Trigonal SrMgCuAs2 from first principles

This crystal was modelled from SrMgCuSb2 (P3m1; itself made from YbMg2Bi2 by substitution) by replacing Sb by As.

Method
PBEsol: plane-wave DFT (GPAW), gave the structure
MACE-MPA-0: machine-learned potential, relaxed for itself
RPBE: plane-wave DFT (VASP), relaxed for itself

Computing times, on virtual CPUs of a shared server
Method | k-points | One run
PBEsol (GPAW) | 10×10×5 | 2 min on 2 CPUs
RPBE (VASP) | 10×10×5 | not given
MACE-MPA-0 | n/a | under 1 s on 1 CPU
One run is the wall time to compute the 5-atom cell from scratch, at fixed geometry with those k-points, plus any analysis of its bands, orbitals and charges, which differs between methods.

The density of states is a broadened average over interpolated bands, and can be 20% or more from the value at the Fermi level itself.

Structure
The crystal is trigonal (P3m1). Its primitive cell in POSCAR format:
SrMgCuAs2
1.0
4.1876 0 0
-2.0938 -3.6265 0
0 0 -7.3463
Mg Cu Sr As
1 1 1 2
Direct
0 0 0.6161
0.3333 0.6667 0.3767
0.6667 0.3333 0.0045
0 0 0.2686
0.3333 0.6667 0.7342

Stability
At 0 K, local-orbital PBE in the program SIESTA finds no imaginary vibration at the zone centre.

Properties
Property | Method and value
Formation energy (eV/atom) | PBEsol gives −0.622, MACE-MPA-0 gives −0.659
Volume per atom (Å³) | PBEsol gives 22.31, MACE-MPA-0 gives 23.45, RPBE gives 24.12
Bulk modulus (GPa) | MACE-MPA-0 gives 49
Density of states at E_F (states/eV per atom) | PBEsol gives 0.46, RPBE gives 0.50
Highest phonon at Γ (cm⁻¹) | MACE-MPA-0 gives 268

It has no band gap in PBEsol, and the states at the Fermi level are mainly As p and Cu d. Local-orbital PBE in the program CP2K has no result, as it failed a test of convergence.